Crystal record: Hf3NbCN3 (P3m1)

This crystal was derived from Hf3ZrCN3 (P3m1; itself made from HfN by substitution) by replacing Zr by Nb.

We optimised the atoms and lattice with plane-wave r2SCAN in our DFT code, keeping the symmetry. For comparison we relaxed it with PBEsol (our DFT code) and the machine-learned potential PET-OMat-S.

Computing times, on virtual CPUs of a shared AMD EPYC server
Method | k-points | One run
r2SCAN (our DFT code) | 15×15×4 | 1.7 min on 1 CPU
PBEsol (our DFT code) | 15×15×4 | 64 s on 1 CPU
v2-sregTM (VASP) | 15×15×4 | not given
TPSS (VASP) | 15×15×4 | not given
HSE06 (our DFT code) | 12×12×3 | 58 s on 6 CPUs
PET-OMat-S | n/a | under 1 s on 1 CPU
PBEsol+DMFT (w2dynamics) | 16×16×4 | not given
One run is the wall time to compute the 8-atom cell from scratch, at fixed geometry with those k-points, plus any analysis of its bands, orbitals and charges, which differs between methods. DMFT's k-points and times are for primitive cells, which can have fewer atoms, and one run covers its bands and all the iterations of its loop.

The formation energy's elemental references include diamond-cubic C. The resistivity is only the part that phonons cause in a perfect, ordered crystal, by the Boltzmann equation with harmonic phonons and no thermal expansion. In tests, half of 74 compounds measured 1.1 to 2 times r2SCAN's value, or 1.2 to 2.1 times PBEsol's, in part from their defects. A quarter measured more, carbides often several times as much, and a few about a third less than was computed. Spin-orbit coupling is left out, and can matter with Hf: in tests with Ta, W, Re, Ir and Pt, leaving it out put the resistivity 4 to 36% low. The mean over directions is the inverse of the mean conductivity, and is near a polycrystal's value.

Trigonal, P3m1 (No. 156), with a = 3.127 Å, c = 10.938 Å
C 1a (0, 0, 0.0010)
N 1a (0, 0, 0.2568), 1a (0, 0, 0.4972), 1a (0, 0, 0.7458)
Nb 1c (2/3, 1/3, 0.3755)
Hf 1b (1/3, 2/3, 0.1202), 1c (2/3, 1/3, 0.8763), 1b (1/3, 2/3, 0.6272)

Property | r2SCAN | PBEsol | PET-OMat-S
Formation energy (eV/atom) | −1.475 | −1.446 | −1.355
Volume per atom (Å³) | 11.58 | 11.36 | 11.70
Resistivity from phonons at 300 K (mean over directions), in μΩ cm | 59.7 | 38.8 | n/a
Bulk modulus (GPa) | n/a | 279 | 245

It has no band gap in r2SCAN. It has none in HSE06 either. Dynamical mean-field theory (PBEsol+DMFT in w2dynamics; U = 3.1 eV and J = 0.48 eV on Nb d; a static U of 6 eV on N p) describes the paramagnet at 600 K. Such results depend on U and J, and some true Mott insulators stay metals. The paramagnet is a Fermi liquid. It has a mass enhancement of 1.0 and no large unscreened d moment.

At 0 K, r2SCAN finds no imaginary vibration in a supercell of 400 atoms.